Relaxed structures: BaCr2O5

A uniaxial stress strained BaCr2O5 along [001]. Positive strain is tensile. Indices refer to the conventional cell of the ordered crystal (Pmmn). The atoms and the rest of the lattice relaxed, so that the only stress is the imposed one.

BaCr2O5 (Pmmn), spin-polarized, relaxed in HSE06:
{"group": "Pmmn", "origin": 2, "cell": {"a": 3.949, "b": 10.232, "c": 5.624}, "sites": [["Ba", "2a", 0.25, 0.25, 0.072], ["Cr", "4e", 0.25, 0.5937, 0.4224], ["O", "2b", 0.25, 0.75, 0.5823], ["O", "4e", 0.25, 0.0728, 0.5307], ["O", "4e", 0.25, 0.6073, 0.1285]]}

BaCr2O5 (started in Pmmn), spin-polarized, relaxed in r2SCAN+rVV10:
{"group": "P2_1/m", "cell": {"a": 5.442, "b": 3.976, "c": 10.163, "beta": 90.0}, "sites": [["Ba", "2e", 0.0755, 0.75, 0.75], ["Cr", "2e", 0.4163, 0.75, 0.0921], ["Cr", "2e", 0.4163, 0.75, 0.4079], ["O", "2e", 0.11, 0.75, 0.1025], ["O", "2e", 0.11, 0.75, 0.3974], ["O", "2e", 0.4235, 0.25, 0.75], ["O", "2e", 0.4635, 0.25, 0.0743], ["O", "2e", 0.4636, 0.25, 0.4256]]}

BaCr2O5 (Pmmn), +1.5% uniaxial strain along [001], spin-polarized, relaxed in HSE06:
{"group": "P2_1/m", "cell": {"a": 5.709, "b": 3.942, "c": 10.18, "beta": 90.01}, "sites": [["Ba", "2e", 0.0701, 0.75, 0.75], ["Cr", "2e", 0.4232, 0.75, 0.094], ["Cr", "2e", 0.4232, 0.75, 0.406], ["O", "2e", 0.1331, 0.75, 0.3926], ["O", "2e", 0.1331, 0.75, 0.1073], ["O", "2e", 0.4159, 0.25, 0.75], ["O", "2e", 0.469, 0.25, 0.0728], ["O", "2e", 0.4691, 0.25, 0.4272]]}

BaCr2O5 (Pmmn), +1.5% uniaxial strain along [001], spin-polarized, relaxed in PBEsol:
{"group": "Pmmn", "origin": 2, "cell": {"a": 3.921, "b": 10.213, "c": 5.542}, "sites": [["Ba", "2a", 0.25, 0.25, 0.0738], ["Cr", "4e", 0.25, 0.5937, 0.4197], ["O", "2b", 0.25, 0.75, 0.5777], ["O", "4e", 0.25, 0.0734, 0.5307], ["O", "4e", 0.25, 0.6067, 0.1184]]}

BaCr2O5 (Pmmn), +1.5% uniaxial strain along [001], spin-polarized, relaxed in r2SCAN:
{"group": "Pmmn", "origin": 2, "cell": {"a": 3.967, "b": 10.143, "c": 5.636}, "sites": [["Ba", "2a", 0.25, 0.25, 0.0726], ["Cr", "4e", 0.25, 0.5932, 0.4201], ["O", "2b", 0.25, 0.75, 0.5815], ["O", "4e", 0.25, 0.0739, 0.5341], ["O", "4e", 0.25, 0.6047, 0.1236]]}

BaCr2O5 (Pmmn), +1.5% uniaxial strain along [001], spin-polarized, relaxed in r2SCAN+rVV10:
{"group": "Pmmn", "origin": 2, "cell": {"a": 3.969, "b": 10.104, "c": 5.526}, "sites": [["Ba", "2a", 0.25, 0.25, 0.0747], ["Cr", "4e", 0.25, 0.5925, 0.4173], ["O", "2b", 0.25, 0.75, 0.5793], ["O", "4e", 0.25, 0.0745, 0.5365], ["O", "4e", 0.25, 0.6027, 0.1151]]}

BaCr2O5 (Pmmn), +3% uniaxial strain along [001], spin-polarized, relaxed in HSE06:
{"group": "P2_1/m", "cell": {"a": 5.793, "b": 3.935, "c": 10.13, "beta": 90.01}, "sites": [["Ba", "2e", 0.0678, 0.75, 0.75], ["Cr", "2e", 0.4239, 0.75, 0.0942], ["Cr", "2e", 0.4239, 0.75, 0.4057], ["O", "2e", 0.1375, 0.75, 0.3926], ["O", "2e", 0.1375, 0.75, 0.1073], ["O", "2e", 0.4142, 0.25, 0.75], ["O", "2e", 0.4685, 0.25, 0.0728], ["O", "2e", 0.4686, 0.25, 0.4272]]}

BaCr2O5 (Pmmn), +3% uniaxial strain along [001], spin-polarized, relaxed in PBEsol:
{"group": "Pmmn", "origin": 2, "cell": {"a": 3.913, "b": 10.161, "c": 5.624}, "sites": [["Ba", "2a", 0.25, 0.25, 0.0718], ["Cr", "4e", 0.25, 0.594, 0.4207], ["O", "2b", 0.25, 0.75, 0.5804], ["O", "4e", 0.25, 0.0734, 0.531], ["O", "4e", 0.25, 0.6068, 0.1233]]}

BaCr2O5 (Pmmn), +3% uniaxial strain along [001], spin-polarized, relaxed in r2SCAN:
{"group": "Pmmn", "origin": 2, "cell": {"a": 3.959, "b": 10.09, "c": 5.72}, "sites": [["Ba", "2a", 0.25, 0.25, 0.0711], ["Cr", "4e", 0.25, 0.5934, 0.4208], ["O", "2b", 0.25, 0.75, 0.5835], ["O", "4e", 0.25, 0.0739, 0.5343], ["O", "4e", 0.25, 0.6047, 0.1282]]}

BaCr2O5 (Pmmn), +3% uniaxial strain along [001], spin-polarized, relaxed in r2SCAN+rVV10:
{"group": "Pmmn", "origin": 2, "cell": {"a": 3.961, "b": 10.047, "c": 5.608}, "sites": [["Ba", "2a", 0.25, 0.25, 0.0737], ["Cr", "4e", 0.25, 0.5928, 0.4181], ["O", "2b", 0.25, 0.75, 0.5818], ["O", "4e", 0.25, 0.0747, 0.5366], ["O", "4e", 0.25, 0.6028, 0.1199]]}

BaCr2O5 (Pmmn), +4.5% uniaxial strain along [001], spin-polarized, relaxed in HSE06:
{"group": "P2_1/m", "cell": {"a": 5.878, "b": 3.928, "c": 10.08, "beta": 90.03}, "sites": [["Ba", "2e", 0.0651, 0.75, 0.75], ["Cr", "2e", 0.4245, 0.75, 0.0945], ["Cr", "2e", 0.4246, 0.75, 0.4055], ["O", "2e", 0.1417, 0.75, 0.3927], ["O", "2e", 0.1417, 0.75, 0.1072], ["O", "2e", 0.413, 0.25, 0.75], ["O", "2e", 0.4678, 0.25, 0.4272], ["O", "2e", 0.4679, 0.25, 0.0727]]}

BaCr2O5 (Pmmn), +4.5% uniaxial strain along [001], spin-polarized, relaxed in PBEsol:
{"group": "P2_1/m", "cell": {"a": 5.706, "b": 3.907, "c": 10.107, "beta": 90.01}, "sites": [["Ba", "2e", 0.0695, 0.25, 0.2501], ["Cr", "2e", 0.4216, 0.25, 0.5943], ["Cr", "2e", 0.4216, 0.25, 0.9057], ["O", "2e", 0.1279, 0.25, 0.6068], ["O", "2e", 0.128, 0.25, 0.893], ["O", "2e", 0.4173, 0.75, 0.25], ["O", "2e", 0.4686, 0.75, 0.5735], ["O", "2e", 0.4686, 0.75, 0.9264]]}

BaCr2O5 (Pmmn), +4.5% uniaxial strain along [001], spin-polarized, relaxed in r2SCAN:
{"group": "Pmmn", "origin": 2, "cell": {"a": 3.952, "b": 10.036, "c": 5.803}, "sites": [["Ba", "2a", 0.25, 0.25, 0.0692], ["Cr", "4e", 0.25, 0.5937, 0.4215], ["O", "2b", 0.25, 0.75, 0.5853], ["O", "4e", 0.25, 0.074, 0.5348], ["O", "4e", 0.25, 0.6047, 0.1326]]}

BaCr2O5 (Pmmn), +4.5% uniaxial strain along [001], spin-polarized, relaxed in r2SCAN+rVV10:
{"group": "Pmmn", "origin": 2, "cell": {"a": 3.954, "b": 9.991, "c": 5.689}, "sites": [["Ba", "2a", 0.25, 0.25, 0.0725], ["Cr", "4e", 0.25, 0.5931, 0.4188], ["O", "2b", 0.25, 0.75, 0.5838], ["O", "4e", 0.25, 0.0748, 0.5368], ["O", "4e", 0.25, 0.6029, 0.1244]]}

BaCr2O5 (Pmmn), +4.5% uniaxial strain along [001], other dimensions held, spin-polarized, relaxed in HSE06:
{"group": "P2_1/m", "cell": {"a": 5.878, "b": 3.95, "c": 10.228, "beta": 90.01}, "sites": [["Ba", "2e", 0.063, 0.25, 0.25], ["Cr", "2e", 0.4269, 0.25, 0.9053], ["Cr", "2e", 0.427, 0.25, 0.5947], ["O", "2e", 0.1445, 0.25, 0.8906], ["O", "2e", 0.1445, 0.25, 0.6093], ["O", "2e", 0.4135, 0.75, 0.25], ["O", "2e", 0.4705, 0.75, 0.9283], ["O", "2e", 0.4705, 0.75, 0.5717]]}

BaCr2O5 (Pmmn), +4.5% uniaxial strain along [001], other dimensions held, spin-polarized, relaxed in PBEsol:
{"group": "P2_1/m", "cell": {"a": 5.706, "b": 3.927, "c": 10.266, "beta": 90.0}, "sites": [["Ba", "2e", 0.0679, 0.75, 0.75], ["Cr", "2e", 0.4242, 0.75, 0.0946], ["Cr", "2e", 0.4242, 0.75, 0.4054], ["O", "2e", 0.131, 0.75, 0.3907], ["O", "2e", 0.131, 0.75, 0.1094], ["O", "2e", 0.4183, 0.25, 0.75], ["O", "2e", 0.4718, 0.25, 0.4275], ["O", "2e", 0.4719, 0.25, 0.0725]]}

BaCr2O5 (Pmmn), +4.5% uniaxial strain along [001], other dimensions held, spin-polarized, relaxed in r2SCAN:
{"group": "P2_1/m", "cell": {"a": 5.803, "b": 3.974, "c": 10.197, "beta": 90.0}, "sites": [["Ba", "2e", 0.0674, 0.25, 0.2499], ["Cr", "2e", 0.4241, 0.25, 0.594], ["Cr", "2e", 0.4241, 0.25, 0.906], ["O", "2e", 0.1355, 0.25, 0.893], ["O", "2e", 0.1355, 0.25, 0.6071], ["O", "2e", 0.4155, 0.75, 0.25], ["O", "2e", 0.4683, 0.75, 0.9271], ["O", "2e", 0.4684, 0.75, 0.5729]]}

BaCr2O5 (Pmmn), +4.5% uniaxial strain along [001], other dimensions held, spin-polarized, relaxed in r2SCAN+rVV10:
{"group": "P2_1/m", "cell": {"a": 5.689, "b": 3.976, "c": 10.162, "beta": 90.0}, "sites": [["Ba", "2e", 0.0712, 0.75, 0.75], ["Cr", "2e", 0.4213, 0.75, 0.4066], ["Cr", "2e", 0.4213, 0.75, 0.0934], ["O", "2e", 0.1272, 0.75, 0.3946], ["O", "2e", 0.1272, 0.75, 0.1053], ["O", "2e", 0.4174, 0.25, 0.75], ["O", "2e", 0.4665, 0.25, 0.4264], ["O", "2e", 0.4665, 0.25, 0.0736]]}
